Computed properties of Ca2CoVO6 (P4/mmm)

The starting structure is that of SrCoO3 (Pm-3m), with half of the Co replaced by V and Sr replaced by Ca in one ordered arrangement.

VASP relaxed the cell in PBE, with PBE PAW potentials (O, Ca_sv, V_sv, Co), a 520 eV cutoff, Gaussian smearing of 0.1 eV. A copy was also relaxed with the machine-learned potential SevenNet-0.

Computing times, on virtual CPUs of a shared server
Method | k-points | One run
PBE (VASP) | 8×8×4 | 2.5 min on 4 CPUs
SevenNet-0 | n/a | under 1 s on 1 CPU
One run is the wall time to compute the 10-atom cell from scratch, at fixed geometry with those k-points, plus any analysis of its bands, orbitals and charges, which differs between methods.

A machine-learned potential finds that this structure, once disturbed, distorts and gains at least 69 meV per atom. PBE often misses the gap of magnetic compounds like this one. Bulk Ca2CoVO6 was computed with parallel spins. At its relaxed geometry under PBE, one antiparallel start ends about 135 meV per magnetic atom higher, and no other order was tried.

data_Ca2CoVO6
_symmetry_space_group_name_H-M 'P4/mmm'
_symmetry_Int_Tables_number 123
_cell_length_a 3.8
_cell_length_b 3.8
_cell_length_c 7.461
_cell_angle_alpha 90
_cell_angle_beta 90
_cell_angle_gamma 90
loop_
_atom_site_label
_atom_site_fract_x
_atom_site_fract_y
_atom_site_fract_z
O1 0 0.5 0
O2 0 0 0.2539
O3 0 0.5 0.5
Ca1 0.5 0.5 0.2297
V1 0 0 0.5
Co1 0 0 0

Property | Method and value
Formation energy (eV/atom) | PBE gives −2.271
Spin moment per atom (μB) | PBE gives 0.16
Volume per atom (Å³) | PBE gives 10.77, SevenNet-0 gives 11.00
Bulk modulus (GPa) | SevenNet-0 gives 139

It has no band gap in PBE, and the states at the Fermi level are mainly Co d and O p. Local-orbital PBEsol in the program CP2K has no result, as it didn't converge within the allowed steps.

At 0 K, SevenNet-0 finds it unstable, with imaginary vibration at the zone centre (down to 191i cm⁻¹).